Relaxed structures: HfTiS2Se2

The amount of Bi in a sheet of HfTiS2Se2 was varied, by putting it in place of one Hf atom in cells of 36 and 24 atoms. In each cell the atoms and the in-plane lattice relaxed.

A sheet of HfTiS2Se2, relaxed in rev-vdW-DF2 (CP2K):
6
Lattice="3.5706 0 0 0 6.1747 0 0 0 16.051" pbc="T T F"
S 1.785 1.091 6.508
S 0 4.051 6.563
Hf 0 0.001 7.889
Ti 1.785 3.091 7.913
Se 0 2.105 9.522
Se 1.785 5.097 9.549

Bi substituting for Hf in a sheet of HfTiS2Se2, 16.7% Bi, relaxed in PBE (VASP):
36
Lattice="0 -12.5837 0 10.8688 6.2919 0 0 0 16.051" pbc="T T F"
S 1.964 -11.357 6.468
S 0 -8.437 6.547
S 1.816 -5.208 6.522
S 5.413 -5.161 6.521
S 8.905 -5.066 6.468
S 5.456 1.13 6.521
S 9.053 1.084 6.522
S 3.671 -8.427 6.561
S 0 -2.355 6.571
S 3.615 -2.167 6.581
S 7.198 -2.136 6.561
S 7.254 4.125 6.581
Ti 1.842 -9.431 7.845
Ti 9.027 -3.139 7.845
Ti 5.443 -9.431 7.903
Hf 0 -6.304 7.882
Hf 3.621 -6.289 7.892
Hf 7.227 -6.279 7.867
Ti 1.8 -3.173 7.911
Ti 5.426 -3.14 7.903
Hf 3.641 0.013 7.867
Hf 7.247 0.002 7.892
Ti 9.068 3.119 7.911
Bi 0 -12.576 8.07
Se 3.608 -10.43 9.501
Se 0 -10.184 9.526
Se 1.822 -7.356 9.536
Se 5.413 -7.414 9.537
Se 0 -4.161 9.53
Se 3.674 -4.173 9.521
Se 7.261 -4.138 9.501
Se 5.456 -1.122 9.537
Se 9.046 -1.064 9.536
Se 7.195 2.118 9.521
Se 2.007 -1.24 9.606
Se 8.862 5.052 9.606

Bi substituting for Hf in a sheet of HfTiS2Se2, 16.7% Bi, relaxed in rev-vdW-DF2 (CP2K):
36
Lattice="0 -12.4939 0 10.7984 6.2469 0 0 0 16.051" pbc="T T F"
S 1.974 -11.266 6.448
S 8.825 -5.019 6.448
S 0 -8.374 6.544
S 1.803 -5.185 6.522
S 5.373 -5.129 6.52
S 0 -2.364 6.549
S 5.426 1.118 6.52
S 8.995 1.062 6.522
S 3.653 -8.359 6.556
S 3.588 -2.147 6.575
S 7.146 -2.112 6.556
S 7.21 4.1 6.575
Ti 1.835 -9.365 7.835
Ti 8.963 -3.118 7.835
Ti 5.414 -9.358 7.894
Hf 0 -6.265 7.896
Hf 3.598 -6.242 7.902
Hf 7.183 -6.224 7.871
Ti 1.786 -3.157 7.901
Ti 5.384 -3.111 7.894
Hf 3.616 0.023 7.871
Hf 7.201 0.005 7.902
Ti 9.013 3.09 7.901
Bi 0 -12.488 8.088
Se 3.584 -10.357 9.504
Se 0 -10.1 9.536
Se 5.379 -7.357 9.542
Se 1.813 -7.301 9.545
Se 0 -4.133 9.535
Se 3.65 -4.146 9.527
Se 7.215 -4.11 9.504
Se 5.42 -1.11 9.542
Se 8.985 -1.054 9.545
Se 7.148 2.101 9.527
Se 2.004 -1.236 9.619
Se 8.794 5.011 9.619

Bi substituting for Hf in a sheet of HfTiS2Se2, 25% Bi, relaxed in PBE (VASP):
24
Lattice="7.2633 6.3187 0 -7.2633 6.3187 0 0 0 16.051" pbc="T T F"
S 0 4.164 6.542
S -1.808 7.418 6.521
S 1.808 7.418 6.521
S -5.312 7.553 6.466
S 5.312 7.553 6.466
S -3.689 4.172 6.569
S 3.689 4.172 6.569
S 0 10.285 6.575
Ti -1.841 3.147 7.828
Ti 1.841 3.147 7.828
Hf -3.611 6.333 7.876
Hf 0 6.309 7.867
Hf 3.611 6.333 7.876
Ti -1.804 9.469 7.908
Ti 1.804 9.469 7.908
Bi 0 0.006 8.091
Se 0 2.425 9.525
Se -1.803 5.258 9.528
Se 1.803 5.258 9.528
Se -3.704 8.452 9.509
Se 0 8.45 9.529
Se 3.704 8.452 9.509
Se -5.259 5.043 9.622
Se 5.259 5.043 9.622

Bi substituting for Hf in a sheet of HfTiS2Se2, 25% Bi, relaxed in rev-vdW-DF2 (CP2K):
24
Lattice="7.2166 6.2811 0 -7.2166 6.2811 0 0 0 16.051" pbc="T T F"
S -5.252 7.521 6.448
S 5.252 7.521 6.448
S 0 4.146 6.537
S -1.794 7.363 6.522
S 1.794 7.363 6.522
S -3.674 4.155 6.566
S 3.674 4.155 6.566
S 0 10.197 6.554
Ti -1.834 3.131 7.818
Ti 1.834 3.131 7.818
Hf -3.589 6.298 7.884
Hf 0 6.269 7.879
Hf 3.589 6.298 7.884
Ti -1.787 9.405 7.902
Ti 1.787 9.405 7.902
Bi 0 0.008 8.099
Se 0 2.419 9.532
Se -1.794 5.231 9.534
Se 1.794 5.231 9.534
Se -3.683 8.4 9.514
Se 0 8.398 9.536
Se 3.683 8.4 9.514
Se -5.219 5.01 9.635
Se 5.219 5.01 9.635
